Relaxed structures: MgZnO2

Hydrostatic pressure was applied to MgZnO2. The atoms and the lattice relaxed at each pressure.

MgZnO2 (Cm), at 3 GPa, relaxed in PBEsol:
{"group": "Cm", "cell": {"a": 11.595, "b": 3.249, "c": 5.571, "beta": 118.12}, "sites": [["Mg", "2a", 0.0015, 0, 0.6744], ["Mg", "2a", 0.2534, 0.5, 0.0867], ["O", "2a", 0.0557, 0, 0.3892], ["O", "2a", 0.0617, 0.5, 0.8923], ["O", "2a", 0.3074, 0, 0.9739], ["O", "2a", 0.3097, 0.5, 0.4774], ["Zn", "2a", 0.0009, 0.5, 0.1638], ["Zn", "2a", 0.2492, 0, 0.5817]]}

MgZnO2 (Cm), at 6 GPa, relaxed in PBEsol:
{"group": "Cm", "cell": {"a": 11.493, "b": 3.233, "c": 5.538, "beta": 118.19}, "sites": [["Mg", "2a", 0.002, 0, 0.6753], ["Mg", "2a", 0.254, 0.5, 0.0875], ["O", "2a", 0.0549, 0, 0.3884], ["O", "2a", 0.0618, 0.5, 0.8922], ["O", "2a", 0.3068, 0, 0.9733], ["O", "2a", 0.3096, 0.5, 0.4776], ["Zn", "2a", 0.001, 0.5, 0.1637], ["Zn", "2a", 0.2492, 0, 0.5814]]}

MgZnO2 (Cm), at 12 GPa, relaxed in PBEsol:
{"group": "Cm", "cell": {"a": 11.252, "b": 3.218, "c": 5.499, "beta": 118.69}, "sites": [["Mg", "2a", 0.0048, 0, 0.6794], ["Mg", "2a", 0.2573, 0.5, 0.0915], ["O", "2a", 0.0512, 0, 0.3846], ["O", "2a", 0.062, 0.5, 0.8925], ["O", "2a", 0.3039, 0, 0.9697], ["O", "2a", 0.3092, 0.5, 0.4787], ["Zn", "2a", 0.0016, 0.5, 0.1631], ["Zn", "2a", 0.2493, 0, 0.58]]}
